Relaxed structures: Ga2Al2N3As

In Ga2Al2N3As, one As atom in 4 (next to 1 Al and 3 Ga) was replaced by Si, S or Ge. All runs used one cell of 32 atoms, in which the atoms and the lattice relaxed.

Si substituting for As (next to 1 Al and 3 Ga) in Ga2Al2N3As (P1), 1 in 4, relaxed in r2SCAN:
32
Lattice="0.0002 -6.522 0 1.5783 3.2609 -5.7226 9.7988 1.6303 5.6587" pbc="T T T"
Ga 1.643 -1.714 -5.018
Ga 1.645 1.714 -5.018
N 3.446 -1.63 -4.209
N 3.446 1.63 -4.207
Al 3.658 -3.261 -3.133
Al 3.673 0 -3.147
N 5.509 -0.002 -2.579
N 5.503 3.263 -2.579
Al 0.775 -3.261 -1.67
Al 0.745 0 -1.691
N 2.666 -3.261 -1.299
N 2.632 0 -1.335
Al 5.367 -3.259 -0.591
Al 5.389 -0.003 -0.588
Ga 2.942 -4.897 -0.161
Ga 2.942 -1.625 -0.16
As 7.678 -0.024 -0.194
As 7.662 3.283 -0.199
N 4.802 -1.625 0.316
N 4.805 1.625 0.315
Ga 7.967 1.633 1.327
Ga 8.011 -1.635 1.385
Si 10.227 -1.632 1.747
As 10.268 1.632 1.668
Ga 4.923 -4.894 2.432
Ga 4.933 -1.627 2.441
N 6.975 -1.63 2.988
N 7.028 1.63 2.974
Al 7.69 -3.255 3.808
Al 7.686 -0.005 3.811
N 9.62 -3.264 4.429
N 9.619 0.003 4.429

Si substituting for As (next to 1 Al and 3 Ga) in Ga2Al2N3As (P1), 1 in 4, relaxed in PBEsol:
32
Lattice="0.0001 -6.4858 0 1.5857 3.2429 -5.7358 9.8072 1.6214 5.6616" pbc="T T T"
Ga 1.653 -1.716 -5.041
Ga 1.656 1.716 -5.043
N 3.447 -1.623 -4.22
N 3.447 1.623 -4.218
Al 3.672 0 -3.151
Al 3.658 -3.243 -3.135
N 5.513 -0.002 -2.586
N 5.508 3.245 -2.585
Al 0.795 -3.243 -1.664
Al 0.764 0 -1.696
N 2.688 -3.243 -1.294
N 2.652 0 -1.334
Al 5.358 -3.241 -0.597
Al 5.382 -0.002 -0.596
As 7.691 -0.026 -0.235
As 7.673 3.268 -0.241
Ga 2.949 -4.872 -0.148
Ga 2.949 -1.614 -0.147
N 4.812 -1.615 0.333
N 4.816 1.615 0.331
Ga 7.966 1.625 1.322
Ga 7.999 -1.626 1.385
As 10.277 1.623 1.658
Si 10.225 -1.624 1.753
Ga 4.925 -4.867 2.441
Ga 4.93 -1.618 2.451
N 6.969 -1.621 2.989
N 7.029 1.621 2.97
Al 7.724 -3.237 3.791
Al 7.72 -0.006 3.794
N 9.632 -3.245 4.422
N 9.631 0.002 4.421

S substituting for As (next to 1 Al and 3 Ga) in Ga2Al2N3As (P1), 1 in 4, relaxed in r2SCAN:
32
Lattice="0.0008 -6.6225 -0.0011 1.5559 3.3101 -5.6399 9.7851 1.6553 5.6122" pbc="T T T"
Ga 1.654 -1.784 -4.954
Ga 1.656 1.789 -4.955
N 3.437 -1.68 -4.094
N 3.441 1.674 -4.089
Al 3.694 -3.311 -3.06
Al 3.653 -0.005 -3.068
N 5.507 -0.009 -2.535
N 5.519 3.314 -2.505
Al 0.656 -3.312 -1.658
Al 0.734 -0.002 -1.609
N 2.548 -3.313 -1.325
N 2.653 -0.001 -1.307
Al 5.359 -0.001 -0.563
Al 5.407 -3.314 -0.538
Ga 2.914 -4.973 -0.166
Ga 2.914 -1.652 -0.166
As 7.652 0.029 -0.134
As 7.689 3.288 -0.11
N 4.783 -1.666 0.305
N 4.781 1.662 0.305
Ga 7.877 -1.642 1.332
Ga 8.076 1.646 1.378
S 10.154 -1.653 1.748
As 10.392 1.657 1.663
Ga 4.943 -4.963 2.405
Ga 4.908 -1.662 2.42
N 6.968 -1.655 2.977
N 7.007 1.653 2.96
Al 7.636 -3.316 3.765
Al 7.64 0.003 3.765
N 9.538 -3.309 4.337
N 9.54 -0.006 4.333

S substituting for As (next to 1 Al and 3 Ga) in Ga2Al2N3As (P1), 1 in 4, relaxed in PBEsol:
32
Lattice="0.0006 -6.6221 -0.0005 1.5681 3.3105 -5.6394 9.7815 1.6551 5.5893" pbc="T T T"
Ga 1.66 -1.753 -4.953
Ga 1.657 1.757 -4.951
N 3.439 -1.677 -4.104
N 3.439 1.674 -4.101
Al 3.696 -3.311 -3.064
Al 3.656 -0.003 -3.074
N 5.511 -0.007 -2.545
N 5.526 3.315 -2.515
Al 0.677 -3.31 -1.661
Al 0.756 0 -1.614
N 2.57 -3.312 -1.329
N 2.668 -0.001 -1.303
Al 5.348 -0.001 -0.571
Al 5.405 -3.312 -0.545
Ga 2.921 -4.968 -0.166
Ga 2.918 -1.656 -0.166
As 7.657 0.025 -0.178
As 7.703 3.286 -0.138
N 4.788 -1.665 0.311
N 4.788 1.663 0.311
Ga 7.88 -1.638 1.316
Ga 8.038 1.635 1.366
As 10.358 1.655 1.647
S 10.175 -1.651 1.705
Ga 4.937 -4.963 2.407
Ga 4.908 -1.661 2.418
N 6.97 -1.653 2.966
N 6.987 1.653 2.957
Al 7.656 -3.315 3.732
Al 7.658 0.003 3.739
N 9.555 -3.314 4.317
N 9.557 0.002 4.317

Ge substituting for As (next to 1 Al and 3 Ga) in Ga2Al2N3As (P1), 1 in 4, relaxed in r2SCAN:
32
Lattice="0.0002 -6.5263 -0.0001 1.5788 3.263 -5.731 9.812 1.6314 5.6699" pbc="T T T"
Ga 1.652 -1.705 -5.027
Ga 1.655 1.705 -5.027
N 3.451 -1.631 -4.214
N 3.453 1.63 -4.212
Al 3.662 -3.263 -3.137
Al 3.679 0 -3.15
N 5.514 -0.002 -2.582
N 5.507 3.265 -2.583
Al 0.775 -3.263 -1.654
Al 0.748 0 -1.689
N 2.667 -3.263 -1.297
N 2.636 0 -1.335
Al 5.374 -3.262 -0.592
Al 5.395 -0.001 -0.59
Ga 2.948 -4.9 -0.16
Ga 2.95 -1.626 -0.159
As 7.685 -0.014 -0.201
As 7.669 3.275 -0.206
N 4.81 -1.626 0.315
N 4.81 1.626 0.316
Ga 7.981 1.634 1.329
Ga 7.988 -1.636 1.368
As 10.284 1.633 1.678
Ge 10.228 -1.633 1.769
Ga 4.927 -4.898 2.434
Ga 4.936 -1.629 2.448
N 6.985 -1.631 2.99
N 7.044 1.631 2.979
Al 7.701 -3.257 3.813
Al 7.698 -0.005 3.816
N 9.635 -3.266 4.443
N 9.634 0.003 4.443

Ge substituting for As (next to 1 Al and 3 Ga) in Ga2Al2N3As (P1), 1 in 4, relaxed in PBEsol:
32
Lattice="0.0001 -6.4924 -0.0001 1.5858 3.246 -5.7443 9.8176 1.6231 5.6727" pbc="T T T"
Ga 1.659 -1.709 -5.048
Ga 1.664 1.708 -5.05
N 3.451 -1.624 -4.225
N 3.454 1.624 -4.223
Al 3.678 -0.001 -3.154
Al 3.663 -3.246 -3.139
N 5.518 -0.003 -2.59
N 5.511 3.249 -2.589
Al 0.767 0 -1.693
Al 0.796 -3.246 -1.646
N 2.69 -3.246 -1.293
N 2.656 0 -1.333
Al 5.364 -3.246 -0.598
Al 5.389 -0.001 -0.597
As 7.679 3.258 -0.25
As 7.697 -0.012 -0.244
Ga 2.954 -4.877 -0.146
Ga 2.957 -1.615 -0.145
N 4.821 -1.617 0.332
N 4.82 1.617 0.332
Ga 7.978 1.627 1.325
Ga 7.968 -1.628 1.362
As 10.29 1.625 1.669
Ge 10.217 -1.627 1.776
Ga 4.932 -4.872 2.445
Ga 4.933 -1.62 2.459
N 6.975 -1.623 2.988
N 7.039 1.623 2.974
Al 7.734 -3.239 3.793
Al 7.73 -0.006 3.796
N 9.644 -3.249 4.437
N 9.642 0.003 4.435
